Relaxed structures: Co3Cu2

Films of Co3Cu2 with (10-11) faces were cut to different thicknesses. Each has the bulk's composition, and bare surfaces. Indices refer to the conventional cell of the ordered crystal (R-3m). On the cubic axes of the simpler crystal in which Co and Cu aren't told apart, (10-11) is of the type {733}. The in-plane lattice was held at the bulk's, and all atoms relaxed.

Co3Cu2 (R-3m), spin-polarized, relaxed in r2SCAN:
{"group": "R-3m", "cell": {"a": 2.476, "c": 31.265}, "sites": [["Co", "3b", 0, 0, 0.5], ["Co", "6c", 0, 0, 0.3021], ["Cu", "6c", 0, 0, 0.0991]]}

Co3Cu2 (R-3m), spin-polarized, relaxed in PBEsol:
{"group": "R-3m", "cell": {"a": 2.464, "c": 30.743}, "sites": [["Co", "3b", 0, 0, 0.5], ["Co", "6c", 0, 0, 0.3021], ["Cu", "6c", 0, 0, 0.0994]]}

The (10-11) surface of Co3Cu2 (R-3m), 4.3 Å film, spin-polarized, relaxed in r2SCAN:
10
Lattice="10.5192 0.0132 0 -0.2946 2.4587 0 0 0 16.8315" pbc="T T F"
Cu 3.013 0.361 6.7
Co 9.529 1.142 6.961
Co 4.858 1.829 7.424
Co 0.944 0.113 7.91
Cu 7.16 0.858 7.907
Cu 2.767 1.578 8.924
Co 8.983 2.323 8.921
Co 5.069 0.607 9.407
Co 0.398 1.295 9.871
Cu 6.914 2.075 10.131

The (10-11) surface of Co3Cu2 (R-3m), 4.3 Å film, spin-polarized, relaxed in PBEsol:
10
Lattice="10.3458 -0.0015 0 -0.2931 2.4467 0 0 0 16.8315" pbc="T T F"
Cu 3.052 0.366 6.9
Co 9.41 1.127 6.939
Co 4.898 1.828 7.462
Cu 7.121 0.853 7.75
Co 0.923 0.111 7.937
Co 8.837 2.3 8.894
Cu 2.639 1.557 9.082
Co 4.862 0.582 9.37
Co 0.35 1.283 9.892
Cu 6.708 2.044 9.931

The (10-11) surface of Co3Cu2 (R-3m), 6.4 Å film, spin-polarized, relaxed in r2SCAN:
15
Lattice="10.5192 0.0132 0 -0.2946 2.4587 0 0 0 18.9588" pbc="T T F"
Cu 3.053 0.366 6.606
Co 9.419 1.128 7.006
Co 4.901 1.834 7.432
Co 0.891 0.107 7.796
Cu 7.147 0.856 8.016
Cu 2.75 1.576 8.727
Co 9.043 2.33 9.025
Co 4.963 0.595 9.479
Co 0.588 1.317 9.933
Cu 6.881 2.071 10.232
Cu 2.778 0.333 10.943
Co 9.034 1.082 11.163
Co 4.73 1.814 11.526
Co 0.506 0.061 11.952
Cu 6.873 0.823 12.353

The (10-11) surface of Co3Cu2 (R-3m), 6.4 Å film, spin-polarized, relaxed in PBEsol:
15
Lattice="10.3458 -0.0015 0 -0.2931 2.4467 0 0 0 18.9588" pbc="T T F"
Cu 3.046 0.365 6.657
Co 9.287 1.113 7.016
Co 4.858 1.823 7.467
Co 0.893 0.107 7.808
Cu 7.056 0.845 7.989
Cu 2.709 1.565 8.771
Co 8.908 2.308 9.021
Co 4.88 0.585 9.479
Co 0.559 1.308 9.938
Cu 6.758 2.051 10.188
Cu 2.705 0.324 10.97
Co 8.867 1.062 11.151
Co 4.609 1.793 11.491
Co 0.473 0.057 11.943
Cu 6.714 0.804 12.302

The (10-11) surface of Co3Cu2 (R-3m), 8.5 Å film, spin-polarized, relaxed in r2SCAN:
20
Lattice="10.5192 0.0132 0 -0.2946 2.4587 0 0 0 21.086" pbc="T T F"
Cu 3.067 0.367 6.577
Co 9.423 1.129 7.006
Co 4.912 1.835 7.444
Co 0.891 0.107 7.783
Cu 7.155 0.857 8.024
Cu 2.758 1.577 8.687
Co 9.047 2.331 9.022
Co 4.98 0.597 9.487
Co 0.577 1.316 9.915
Cu 6.867 2.07 10.244
Cu 2.762 0.331 10.842
Co 9.053 1.085 11.171
Co 4.649 1.804 11.599
Co 0.582 0.07 12.064
Cu 6.872 0.823 12.399
Cu 2.474 1.543 13.062
Co 8.739 2.294 13.303
Co 4.718 0.565 13.642
Co 0.206 1.272 14.079
Cu 6.562 2.033 14.509

The (10-11) surface of Co3Cu2 (R-3m), 8.5 Å film, spin-polarized, relaxed in PBEsol:
20
Lattice="10.3458 -0.0015 0 -0.2931 2.4467 0 0 0 21.086" pbc="T T F"
Cu 3.053 0.366 6.617
Co 9.275 1.111 7.02
Co 4.861 1.823 7.478
Co 0.886 0.106 7.808
Cu 7.054 0.845 8.019
Cu 2.724 1.567 8.715
Co 8.906 2.308 9.027
Co 4.907 0.588 9.497
Co 0.562 1.308 9.911
Cu 6.754 2.05 10.233
Cu 2.713 0.325 10.853
Co 8.905 1.067 11.175
Co 4.561 1.787 11.589
Co 0.561 0.067 12.059
Cu 6.743 0.808 12.371
Cu 2.413 1.53 13.067
Co 8.581 2.269 13.278
Co 4.607 0.552 13.608
Co 0.192 1.264 14.066
Cu 6.414 2.009 14.469
